Relaxed structures: SrMgAg2Zn

In SrMgAg2Zn, a fraction x of the Ag atoms was replaced by Au. Every composition used one cell of 10 atoms with 4 of these sites, and the atoms and the lattice relaxed.

SrMgAg2Zn (C2), relaxed in PBEsol (VASP):
{"group": "C2", "cell": {"a": 6.021, "b": 12.266, "c": 4.18, "beta": 133.83}, "sites": [["Ag", "2a", 0, 0.3982, 0], ["Ag", "2b", 0, 0.7469, 0.5], ["Mg", "2b", 0, 0.2509, 0.5], ["Sr", "2a", 0, 0.0021, 0], ["Zn", "2a", 0, 0.611, 0]]}

SrMgAgAuZn (C2), relaxed in PBEsol (VASP):
{"group": "C2", "cell": {"a": 5.985, "b": 12.267, "c": 4.085, "beta": 132.91}, "sites": [["Ag", "2b", 0, 0.7483, 0.5], ["Au", "2a", 0, 0.4011, 0], ["Mg", "2b", 0, 0.2523, 0.5], ["Sr", "2a", 0, 0.9964, 0], ["Zn", "2a", 0, 0.6109, 0]]}

SrMgAu2Zn (C2), relaxed in PBEsol (VASP):
{"group": "C2", "cell": {"a": 5.917, "b": 12.338, "c": 4.033, "beta": 132.87}, "sites": [["Au", "2a", 0, 0.403, 0], ["Au", "2b", 0, 0.7457, 0.5], ["Mg", "2b", 0, 0.2529, 0.5], ["Sr", "2a", 0, 0.9965, 0], ["Zn", "2a", 0, 0.6111, 0]]}
